Crystal record: Mg2CuGe (F-43m)

The starting structure is that of Li2ZnGe (F-43m), with Li replaced by Mg and Zn replaced by Cu.

We optimised the atoms and lattice with plane-wave r2SCAN in VASP, keeping the symmetry. For comparison we relaxed it with PBE (GPAW) and the machine-learned potential PET-OMat-S.

Computing times, on virtual CPUs of a shared server
Method | k-points | One run
r2SCAN (VASP) | 10×10×10 | not given
r2SCAN (GPAW) | 10×10×10 | 63 s on 2 CPUs
PBE (GPAW) | 10×10×10 | 42 s on 2 CPUs
rSCAN (GPAW) | 10×10×10 | 62 s on 2 CPUs
PET-OMat-S | n/a | under 1 s on 1 CPU
One run is the wall time to compute the 4-atom cell from scratch, at fixed geometry with those k-points, plus any analysis of its bands, orbitals and charges, which differs between methods.

A machine-learned potential finds that this structure, once disturbed, distorts and gains at least 196 meV per atom. The density of states is a broadened average over interpolated bands, and can be 20% or more from the value at the Fermi level itself. The Fermi velocity is from interpolated bands, which at times puts it 10 to 20% too low.

The crystal is cubic (F-43m). Its primitive cell in POSCAR format:
Mg2CuGe
1.0
0 3.2363 3.2363
3.2363 0 3.2363
3.2363 3.2363 0
Mg Cu Ge
2 1 1
Direct
0.75 0.75 0.75
0 0 0
0.25 0.25 0.25
0.5 0.5 0.5

Property | r2SCAN | PBE | PET-OMat-S
Formation energy (eV/atom) | 0.117 | 0.067 | 0.054
Volume per atom (Å³) | 16.95 | 17.65 | 17.38
Density of states at E_F (states/eV per atom) | 0.40 | 0.44 | n/a
Highest phonon at Γ (cm⁻¹) | n/a | 265 | 266
Mean Fermi velocity (10⁵ m/s) | 9.4 | 9.1 | n/a

It has no band gap in r2SCAN.

At 0 K, PBE finds no imaginary vibration at the zone centre, though PET-OMat-S finds it unstable against strain. In r2SCAN it is unstable against its elements.